ZnIn2SSe3 (P1)

The starting structure is a calculated one from the Open Quantum Materials Database.

We optimised the atoms and lattice with plane-wave HSE06 in our DFT code. We then ran the hybrid DD-r2SCANH (our DFT code) on the result. For comparison we relaxed it with r2SCAN (our DFT code) and the machine-learned potential PET-OMat-S.

Computing times, on virtual CPUs of a shared AMD EPYC server
Method | k-points | One run
HSE06 (our DFT code) | 4×4×4 | 1.8 min on 2 CPUs
r2SCAN (our DFT code) | 5×5×5 | 2 min on 1 CPU
r2SCAN (GPAW) | 5×5×5 | not given
DD-r2SCANH (our DFT code) | 3×3×3 | 1.9 min on 1 CPU
PET-OMat-S | n/a | under 1 s on 1 CPU
One run is the wall time to compute the 7-atom cell from scratch, at fixed geometry with those k-points, plus any analysis of its bands, orbitals and charges, which differs between methods. One run of DD-r2SCANH (our DFT code) leaves out the run for its permittivity. Semilocal runs correct the energies, forces and stresses of HSE06 (our DFT code) for a coarse k-mesh, and a single run's time leaves them out.

The formation energy's elemental references include the S8 molecule. DD-r2SCANH is a dielectric-dependent global hybrid on r2SCAN, whose share of exact exchange is 1/ε∞. By the cell's electronic permittivity in r2SCAN, 1/ε∞ is 15.7%.

Property | Method and value
Band gap (eV) | HSE06 gives 2.06, r2SCAN gives 1.58, DD-r2SCANH gives 2.45
Formation energy (eV/atom) | HSE06 gives −0.740, r2SCAN gives −0.773, PET-OMat-S gives −0.611
Volume per atom (Å³) | HSE06 gives 26.95, r2SCAN gives 26.66, PET-OMat-S gives 27.57
Bulk modulus (GPa) | PET-OMat-S gives 30
Harmonic-mean electron mass (m_e) | r2SCAN gives 0.163
Harmonic-mean hole mass (m_e) | r2SCAN gives 0.35

In HSE06 the gap is direct. mBEEF in the program VASP has no result, as its relaxation didn't settle in 14 steps.

At 0 K, HSE06 finds no imaginary vibration at the zone centre.

The crystal is triclinic (P1). Its primitive cell in POSCAR format:
ZnIn2SSe3
1.0
5.7143 -0.0073 -0.0035
0.0668 5.7149 0.0044
2.8425 2.7971 5.7774
S Zn Se In
1 1 3 2
Direct
0.8907 0.3639 0.7579
0.0015 0.0001 0.9992
0.1369 0.0839 0.2639
0.3589 0.865 0.7393
0.6146 0.6436 0.2643
0.5072 0.4903 0.0029
0.7564 0.2442 0.5084

Zn has 1 S at 2.36 and 3 Se at 2.48 to 2.49 Å; In has 1 S at 2.49 and 3 Se at 2.59 to 2.60 Å.